Hexagonal CeMn3B2 from first principles

This crystal was derived from CeCo3B2 (P6/mmm) by replacing Co by Mn.

PBEsol: plane-wave DFT (VASP), gave the structure
PET-OMat-S: machine-learned potential, relaxed for itself

Computing times, on virtual CPUs of a shared Intel Xeon server
Method | k-points | One run
PBEsol (VASP) | 8×8×12 | not given
r2SCAN (GPAW) | 8×8×12 | 3.5 min on 8 CPUs
PET-OMat-S | n/a | under 1 s on 1 CPU
One run is the wall time to compute the 6-atom cell from scratch, at fixed geometry with those k-points, plus any analysis of its bands, orbitals and charges, which differs between methods.

The formation energy's elemental references include antiferromagnetic fcc Mn. The density of states is a broadened average over interpolated bands, and can be 20% or more from the value at the Fermi level itself. The spins were started parallel, and another order may lie lower.

Property | PBEsol | PET-OMat-S
Formation energy (eV/atom) | −0.335 | −0.339
Spin moment per atom (μB) | 0.65 | n/a
Volume per atom (Å³) | 11.41 | 11.84
Bulk modulus (GPa) | n/a | 151
Density of states at E_F (states/eV per atom) | 1.05 | n/a

It has no band gap in PBEsol, and the states at the Fermi level are mainly Mn d and Ce f. The hybrid HSE06 in the program VASP has no result, as it failed a test of convergence.

At 0 K, PET-OMat-S finds no imaginary vibration in a supercell of 48 atoms.

The crystal is hexagonal (P6/mmm). Its primitive cell in fractional coordinates:
a, b, c = 5.187, 5.187, 2.938 Å; α, β, γ = 90°, 90°, 120°
B 0.3333 0.6667 0
B 0.6667 0.3333 0
Mn 0.5 0 0.5
Mn 0.5 0.5 0.5
Mn 0 0.5 0.5
Ce 0 0 0